Relaxed structures: GeSb2SeTe3

One point defect at a time was put into GeSb2SeTe3: Se vacancy; Ge interstitial. The perfect cell has 28 atoms. Its lattice was held, and the atoms relaxed.

A neutral Se vacancy in GeSb2SeTe3 (R3m), 28-atom cell, relaxed in rev-vdW-DF2 (VASP):
{"group": "R3m", "cell": {"a": 8.437, "c": 40.628}, "sites": [["Ge", "3a", 0, 0, 0.5658], ["Ge", "9b", 0.1671, 0.3342, 0.9006], ["Sb", "3a", 0, 0, 0.4317], ["Sb", "3a", 0, 0, 0.9979], ["Sb", "9b", 0.1678, 0.3356, 0.332], ["Sb", "9b", 0.1711, 0.3421, 0.7657], ["Se", "9b", 0.1689, 0.3379, 0.4669], ["Te", "3a", 0, 0, 0.289], ["Te", "3a", 0, 0, 0.7181], ["Te", "3a", 0, 0, 0.8656], ["Te", "9b", 0.0031, 0.5015, 0.8647], ["Te", "9b", 0.167, 0.3341, 0.0481], ["Te", "9b", 0.1671, 0.3342, 0.6211]]}

A neutral Ge interstitial in GeSb2SeTe3 (R3m), 28-atom cell, relaxed in rev-vdW-DF2 (VASP):
{"group": "R3m", "cell": {"a": 8.437, "c": 40.628}, "sites": [["Ge", "3a", 0, 0, 0.075], ["Ge", "3a", 0, 0, 0.9991], ["Ge", "9b", 0.0152, 0.5076, 0.0714], ["Sb", "3a", 0, 0, 0.4962], ["Sb", "3a", 0, 0, 0.9226], ["Sb", "9b", 0.0006, 0.5003, 0.4982], ["Sb", "9b", 0.1682, 0.3365, 0.2636], ["Se", "3a", 0, 0, 0.6335], ["Se", "9b", 0.1686, 0.3373, 0.9639], ["Te", "3a", 0, 0, 0.214], ["Te", "3a", 0, 0, 0.3665], ["Te", "3a", 0, 0, 0.788], ["Te", "9b", 0.001, 0.5005, 0.7876], ["Te", "9b", 0.0047, 0.5023, 0.3708], ["Te", "9b", 0.0059, 0.5029, 0.2129]]}
